Relaxed structures: Pt4S3Se3Te2

In Pt4S3Se3Te2, a fraction x of the Pt atoms was replaced by Sn. Every composition used one cell of 12 atoms with 4 of these sites, and the atoms and the lattice relaxed.

Sn4S3Se3Te2 (Pm), relaxed in PBEsol (VASP):
{"group": "Pm", "cell": {"a": 6.267, "b": 3.792, "c": 13.264, "beta": 91.0}, "sites": [["S", "1a", 0.2075, 0, 0.8312], ["S", "1b", 0.2344, 0.5, 0.5932], ["S", "1b", 0.7956, 0.5, 0.4148], ["Se", "1a", 0.2907, 0, 0.3506], ["Se", "1a", 0.7353, 0, 0.6562], ["Se", "1b", 0.7169, 0.5, 0.9034], ["Sn", "1a", 0.0122, 0, 0.5048], ["Sn", "1a", 0.9676, 0, 0.9895], ["Sn", "1b", 0.0429, 0.5, 0.2611], ["Sn", "1b", 0.9856, 0.5, 0.7445], ["Te", "1a", 0.724, 0, 0.1765], ["Te", "1b", 0.2873, 0.5, 0.0741]]}
